Crystal record: Al2InGa9N12 (Cm)

Al2InGa9N12 was modelled from InGa3N4 (Cm; itself made from GaN by substitution) by replacing 66.7% of the In by Al in an ordered pattern.

The geometry is from PBEsol (VASP, 520 eV cutoff) under symmetry constraints. Single-point runs followed with the hybrid HSE06@PBE (GPAW). Values from the machine-learned potential SevenNet-0 follow a separate relaxation.

Computing times, on virtual CPUs of a shared server
Method | k-points | One run
PBEsol (VASP) | 5×3×3 | not given
r2SCAN (GPAW) | 5×3×3 | 10 min on 8 CPUs
HSE06@PBE (GPAW) | 3×2×2 | 3.6 min on 4 CPUs
SevenNet-0 | n/a | 1.1 s on 1 CPU
One run is the wall time to compute the 24-atom cell from scratch, at fixed geometry with those k-points, plus any analysis of its bands, orbitals and charges, which differs between methods.

The crystal is monoclinic, Cm (No. 8), with a = 11.776 Å, b = 9.600 Å, c = 5.533 Å, β = 118.0°. Its sites are N 4b (0.4331, 0.184, 0.272), 2a (0.9436, 0, 0.272), 4b (0.1825, 0.169, 0.351), 2a (0.7033, 0, 0.369), 2a (0.4314, 0, 0.735), 4b (0.4417, 0.334, 0.786), 2a (0.1902, 0, 0.858), 4b (0.1869, 0.335, 0.852); Ga 4b (0.2464, 0.170, 0.083), 2a (0.7545, 0, 0.084), 4b (0.4989, 0.170, 0.663), 2a (0.9997, 0, 0.668), 2a (0.2451, 0, 0.573), 4b (0.2532, 0.332, 0.588); In 2a (0.4983, 0, 0.164); Al 4b (0.4993, 0.337, 0.168).

At 0 K, SevenNet-0 finds no imaginary vibration in a supercell of 48 atoms. Its PBEsol energy of mixing from InGa3N4 and AlGa3N4 in the Cm structure is −7 meV/atom.

Property | Method and value
Band gap (eV) | PBEsol gives 1.97, HSE06@PBE gives 3.26
Formation energy (eV/atom) | PBEsol gives −0.714, SevenNet-0 gives −0.615
Volume per atom (Å³) | PBEsol gives 11.51, SevenNet-0 gives 11.84
Bulk modulus (GPa) | SevenNet-0 gives 176

In PBEsol the gap is direct in this ordered cell; the valence edge is mainly N p; the conduction edge is mainly N s and Ga s. The tight-binding model GFN1-xTB disagrees on the bulk modulus, giving 93 GPa.